Relaxed structures: PdF4

In PdF4, every F atom was replaced by Cl or Br. Each began in the structure of PdF4, and the atoms and the lattice relaxed within its symmetry.

PdF4 (Fdd2), relaxed in LDA (VASP):
{"group": "Fdd2", "cell": {"a": 8.965, "b": 9.306, "c": 5.451}, "sites": [["F", "16b", 0.1198, 0.0853, 0.1416], ["F", "16b", 0.1216, 0.0857, 0.645], ["Pd", "8a", 0, 0, 0.8746]]}

PdF4 (Fdd2), relaxed in r2SCAN+SOC (our DFT code):
{"group": "Fdd2", "cell": {"a": 9.162, "b": 9.431, "c": 5.792}, "sites": [["F", "16b", 0.1132, 0.0894, 0.9086], ["F", "16b", 0.1145, 0.0915, 0.3868], ["Pd", "8a", 0, 0, 0.1279]]}

PdF4 (Fdd2), relaxed in rev-vdW-DF2 (CP2K):
{"group": "Fdd2", "cell": {"a": 9.171, "b": 9.54, "c": 5.696}, "sites": [["F", "16b", 0.119, 0.0862, 0.3936], ["F", "16b", 0.1193, 0.0852, 0.9019], ["Pd", "8a", 0, 0, 0.1278]]}

PdCl4 (I41md), relaxed in MS-B86bl (VASP) (doubtful: it relaxed to a cell whose proportions differ from the given one's by over 8%):
{"group": "I4_1md", "cell": {"a": 7.904, "c": 8.181}, "sites": [["Cl", "8b", 0, 0.2003, 0.1188], ["Cl", "8b", 0, 0.2024, 0.6801], ["Pd", "4a", 0, 0, 0.8707]]}

PdCl4 (I41md), relaxed in HSE03 (our DFT code):
{"group": "I4_1md", "cell": {"a": 7.789, "c": 7.871}, "sites": [["Cl", "8b", 0, 0.1997, 0.1247], ["Cl", "8b", 0, 0.2024, 0.6733], ["Pd", "4a", 0, 0, 0.8725]]}

PdCl4 (I41md), relaxed in HSE06 (our DFT code):
{"group": "I4_1md", "cell": {"a": 7.784, "c": 7.877}, "sites": [["Cl", "8b", 0, 0.298, 0.0807], ["Cl", "8b", 0, 0.3001, 0.6296], ["Pd", "4a", 0, 0, 0.6316]]}

PdCl4 (I41md), relaxed in rev-vdW-DF2 (CP2K):
{"group": "I4_1md", "cell": {"a": 7.865, "c": 7.182}, "sites": [["Cl", "8b", 0, 0.2881, 0.3443], ["Cl", "8b", 0, 0.3069, 0.8589], ["Pd", "4a", 0, 0, 0.8751]]}

PdBr4 (I41md), relaxed in r2SCAN (our DFT code):
{"group": "I4_1md", "cell": {"a": 8.33, "c": 7.843}, "sites": [["Br", "8b", 0, 0.1902, 0.3801], ["Br", "8b", 0, 0.2108, 0.9084], ["Pd", "4a", 0, 0, 0.1208]]}

PdBr4 (I41md), relaxed in PBEsol (our DFT code):
{"group": "I4_1md", "cell": {"a": 8.203, "c": 7.622}, "sites": [["Br", "8b", 0, 0.1879, 0.3843], ["Br", "8b", 0, 0.2147, 0.9041], ["Pd", "4a", 0, 0, 0.1211]]}

PdBr4 (I41md), relaxed in LDA (VASP):
{"group": "I4_1md", "cell": {"a": 8.122, "c": 7.386}, "sites": [["Br", "8b", 0, 0.2838, 0.1017], ["Br", "8b", 0, 0.3106, 0.6101], ["Pd", "4a", 0, 0, 0.6286]]}

PdBr4 (I41md), relaxed in r2SCAN+SOC (our DFT code):
{"group": "I4_1md", "cell": {"a": 8.348, "c": 7.828}, "sites": [["Br", "8b", 0, 0.1902, 0.8807], ["Br", "8b", 0, 0.2097, 0.4074], ["Pd", "4a", 0, 0, 0.6216]]}

PdBr4 (I41md), relaxed in MS-B86bl (VASP) (doubtful: it relaxed to a cell whose proportions differ from the given one's by over 8%):
{"group": "I4_1md", "cell": {"a": 8.329, "c": 8.681}, "sites": [["Br", "8b", 0, 0.2927, 0.3188], ["Br", "8b", 0, 0.3128, 0.8835], ["Pd", "4a", 0, 0, 0.8768]]}

PdBr4 (I41md), relaxed in HSE03 (our DFT code):
{"group": "I4_1md", "cell": {"a": 8.25, "c": 8.366}, "sites": [["Br", "8b", 0, 0.1963, 0.8727], ["Br", "8b", 0, 0.2026, 0.4165], ["Pd", "4a", 0, 0, 0.6194]]}

PdBr4 (I41md), relaxed in HSE06 (our DFT code) (doubtful: it relaxed to a cell whose proportions differ from the given one's by over 8%):
{"group": "I4_1md", "cell": {"a": 8.246, "c": 8.418}, "sites": [["Br", "8b", 0, 0.2984, 0.5826], ["Br", "8b", 0, 0.3026, 0.128], ["Pd", "4a", 0, 0, 0.1309]]}

PdBr4 (I41md), relaxed in rev-vdW-DF2 (CP2K):
{"group": "I4_1md", "cell": {"a": 8.429, "c": 7.632}, "sites": [["Br", "8b", 0, 0.2854, 0.3456], ["Br", "8b", 0, 0.3092, 0.8583], ["Pd", "4a", 0, 0, 0.8735]]}
